Relaxed structures: NiAl2

Films of NiAl2 with (100) faces were cut to different thicknesses. Each has the bulk's composition, and bare surfaces. The in-plane lattice was held at the bulk's, and all atoms relaxed.

The (100) surface of NiAl2 (C2/m), 6.3 Å film, relaxed in PBEsol (Quantum ESPRESSO):
6
Lattice="4.443 0 0 0 2.8333 0 0 0 17.5178" pbc="T T F"
Al 1.142 1.417 6.422
Ni 3.467 0 6.794
Al 2.74 1.417 8.657
Al 0.493 0 8.86
Ni 4.209 1.417 10.724
Al 2.091 0 11.096

The (100) surface of NiAl2 (C2/m), 12.6 Å film, relaxed in PBEsol (Quantum ESPRESSO):
12
Lattice="4.443 0 0 0 2.8333 0 0 0 23.8043" pbc="T T F"
Al 1.168 1.417 6.4
Ni 3.49 0 6.78
Al 2.737 1.417 8.628
Al 0.487 0 8.838
Ni 4.152 1.417 10.77
Al 2.075 0 11.02
Al 4.391 0 12.784
Ni 2.314 1.417 13.035
Al 1.536 0 14.966
Al 3.729 1.417 15.176
Ni 2.976 0 17.024
Al 0.855 1.417 17.404

The (100) surface of NiAl2 (C2/m), 18.9 Å film, relaxed in PBEsol (Quantum ESPRESSO):
18
Lattice="4.443 0 0 0 2.8333 0 0 0 30.0909" pbc="T T F"
Al 1.157 1.417 6.401
Ni 3.486 0 6.777
Al 2.733 1.417 8.623
Al 0.483 0 8.842
Ni 4.151 1.417 10.771
Al 2.082 0 11.01
Al 4.408 0 12.781
Ni 2.346 1.417 13.011
Al 1.541 0 14.923
Al 3.716 1.417 15.168
Ni 2.911 0 17.08
Al 0.848 1.417 17.309
Al 3.174 1.417 19.081
Ni 1.105 0 19.319
Al 0.33 1.417 21.248
Al 2.523 0 21.468
Ni 1.77 1.417 23.313
Al 4.099 0 23.69
